Relaxed structures: Sc2V2O7

In Sc2V2O7, one Sc atom in 6 was replaced by Ti or Mn. All runs used one cell of 33 atoms, in which the atoms and the lattice relaxed.

Ti substituting for Sc in Sc2V2O7 (C2/m), 1 in 6, spin-polarized, relaxed in r2SCAN:
{"group": "C2", "cell": {"a": 12.82, "b": 8.852, "c": 7.326, "beta": 94.71}, "sites": [["O", "2a", 0, 0.8357, 0], ["O", "4c", 0.0021, 0.5065, 0.7002], ["O", "4c", 0.0073, 0.1595, 0.7221], ["O", "4c", 0.0625, 0.827, 0.3624], ["O", "4c", 0.0986, 0.3388, 0.9659], ["O", "4c", 0.1494, 0.6617, 0.6085], ["O", "4c", 0.1594, 0.0069, 0.6098], ["O", "4c", 0.1709, 0.3263, 0.3291], ["O", "4c", 0.1745, 0.6646, 0.0491], ["O", "4c", 0.1754, 0.0063, 0.0549], ["O", "4c", 0.2336, 0.3342, 0.6946], ["Sc", "2b", 0, 0.0196, 0.5], ["Sc", "4c", 0.1659, 0.5207, 0.8313], ["Sc", "4c", 0.1661, 0.1476, 0.8332], ["Ti", "2b", 0, 0.6441, 0.5], ["V", "4c", 0.0494, 0.3332, 0.2003], ["V", "4c", 0.1186, 0.8342, 0.1351], ["V", "4c", 0.212, 0.8326, 0.5318]]}

Ti substituting for Sc in Sc2V2O7 (C2/m), 1 in 6, spin-polarized, relaxed in PBEsol:
{"group": "C2", "cell": {"a": 12.75, "b": 8.833, "c": 7.302, "beta": 95.02}, "sites": [["O", "2a", 0, 0.8359, 0], ["O", "4c", 0.0024, 0.506, 0.7004], ["O", "4c", 0.0072, 0.16, 0.7205], ["O", "4c", 0.0625, 0.8271, 0.3623], ["O", "4c", 0.0987, 0.3385, 0.9667], ["O", "4c", 0.1505, 0.6618, 0.6092], ["O", "4c", 0.1596, 0.006, 0.6119], ["O", "4c", 0.1702, 0.327, 0.33], ["O", "4c", 0.1742, 0.6643, 0.0486], ["O", "4c", 0.1754, 0.0068, 0.0553], ["O", "4c", 0.2332, 0.3338, 0.6946], ["Sc", "2b", 0, 0.0188, 0.5], ["Sc", "4c", 0.1655, 0.5204, 0.8314], ["Sc", "4c", 0.166, 0.1477, 0.8338], ["Ti", "2b", 0, 0.646, 0.5], ["V", "4c", 0.0482, 0.3337, 0.2002], ["V", "4c", 0.1194, 0.8342, 0.1356], ["V", "4c", 0.212, 0.8324, 0.5314]]}

Mn substituting for Sc in Sc2V2O7 (C2/m), 1 in 6, spin-polarized, relaxed in r2SCAN:
{"group": "C2", "cell": {"a": 12.837, "b": 8.903, "c": 7.318, "beta": 94.21}, "sites": [["Mn", "2b", 0, 0.6467, 0.5], ["O", "2a", 0, 0.8338, 0], ["O", "4c", 0.0075, 0.501, 0.7181], ["O", "4c", 0.0088, 0.1661, 0.7173], ["O", "4c", 0.0678, 0.8357, 0.3612], ["O", "4c", 0.1002, 0.3344, 0.9732], ["O", "4c", 0.1582, 0.0014, 0.6168], ["O", "4c", 0.1592, 0.664, 0.6137], ["O", "4c", 0.1669, 0.3323, 0.3332], ["O", "4c", 0.1748, 0.6625, 0.0524], ["O", "4c", 0.1752, 0.0042, 0.0538], ["O", "4c", 0.2324, 0.3328, 0.6942], ["Sc", "2b", 0, 0.0178, 0.5], ["Sc", "4c", 0.1669, 0.147, 0.8341], ["Sc", "4c", 0.1669, 0.5193, 0.8339], ["V", "4c", 0.0476, 0.336, 0.2031], ["V", "4c", 0.1185, 0.8333, 0.1339], ["V", "4c", 0.213, 0.8308, 0.5341]]}

Mn substituting for Sc in Sc2V2O7 (C2/m), 1 in 6, spin-polarized, relaxed in PBEsol:
{"group": "C2", "cell": {"a": 12.772, "b": 8.861, "c": 7.297, "beta": 94.55}, "sites": [["Mn", "2b", 0, 0.6466, 0.5], ["O", "2a", 0, 0.8349, 0], ["O", "4c", 0.0066, 0.5019, 0.7146], ["O", "4c", 0.0088, 0.165, 0.717], ["O", "4c", 0.067, 0.8345, 0.361], ["O", "4c", 0.0998, 0.3353, 0.9715], ["O", "4c", 0.1568, 0.6633, 0.6119], ["O", "4c", 0.1585, 0.0017, 0.6169], ["O", "4c", 0.1677, 0.3307, 0.3325], ["O", "4c", 0.1745, 0.6627, 0.0516], ["O", "4c", 0.1752, 0.0054, 0.0545], ["O", "4c", 0.2324, 0.3329, 0.6943], ["Sc", "2b", 0, 0.0174, 0.5], ["Sc", "4c", 0.1663, 0.5197, 0.833], ["Sc", "4c", 0.1668, 0.1473, 0.8341], ["V", "4c", 0.047, 0.3358, 0.2022], ["V", "4c", 0.1191, 0.834, 0.1347], ["V", "4c", 0.2125, 0.8306, 0.5332]]}
